Computed properties of Hf3STe3Se2 (P1)

Hf3STe3Se2 was derived from Hf3SSe5 (R3; itself made from HfSe2 by substitution) by replacing 60% of the Se by Te in an ordered pattern.

r2SCAN+D3(BJ): meta-GGA DFT (our DFT code), gave the structure
HSE06+D3(BJ): hybrid DFT (our DFT code), at the r2SCAN+D3(BJ) geometry
rVV10: plane-wave DFT (our DFT code), relaxed for itself
r2SCAN+D3(BJ)+SOC: meta-GGA DFT (our DFT code), at the r2SCAN+D3(BJ) geometry

Computing times, on virtual CPUs of a shared AMD EPYC server
Method | k-points | One run
r2SCAN+D3(BJ) (our DFT code) | 6×6×6 | 2.9 min on 2 CPUs
r2SCAN+D3(BJ) (GPAW) | 6×6×6 | not given
rVV10 (our DFT code) | 6×6×6 | 2.3 min on 2 CPUs
M11-L (VASP) | 6×6×6 | not given
r2SCAN+D3(BJ)+SOC (our DFT code) | 6×6×6 | 3.3 min on 8 CPUs
HSEsol (our DFT code) | 3×3×3 | 86 s on 2 CPUs
HSE06+D3(BJ) (our DFT code) | 3×3×3 | 85 s on 2 CPUs
One run is the wall time to compute the 9-atom cell from scratch, at fixed geometry with those k-points, plus any analysis of its bands, orbitals and charges, which differs between methods.

The formation energy's elemental references include the S8 molecule. The density of states is a broadened average over interpolated bands, and can be 20% or more from the value at the Fermi level itself.

The crystal is triclinic (P1). Its primitive cell in extended XYZ format, in Å:
9
Lattice="3.352 1.8162 6.5709 -3.2992 1.8208 6.5414 0.0305 -3.9468 6.6517" pbc="T T T"
S 0.012 -0.004 1.379
Se 2.241 -0.218 11.723
Se 0.036 -0.06 8.148
Te -1.053 1.651 11.384
Te -1 -2.136 11.444
Te 0.015 -0.167 15.014
Hf 1.049 -2.05 6.687
Hf -2.166 -0.071 6.634
Hf 1.199 1.815 6.643

Its r2SCAN+D3(BJ) energy of mixing from Hf3SSe5 and Hf3STe5 in the R3 structure is +6 meV/atom.

Property | Method and value
Band gap (eV) | r2SCAN+D3(BJ) gives 0.24, HSE06+D3(BJ) gives 0.51, rVV10 gives 0.00, r2SCAN+D3(BJ)+SOC gives 0.03
Formation energy (eV/atom) | r2SCAN+D3(BJ) gives −1.313, rVV10 gives −1.076
Volume per atom (Å³) | r2SCAN+D3(BJ) gives 28.06, rVV10 gives 28.57
Density of states within 0.4 eV of E_F (states/eV per atom) | rVV10 gives 0.17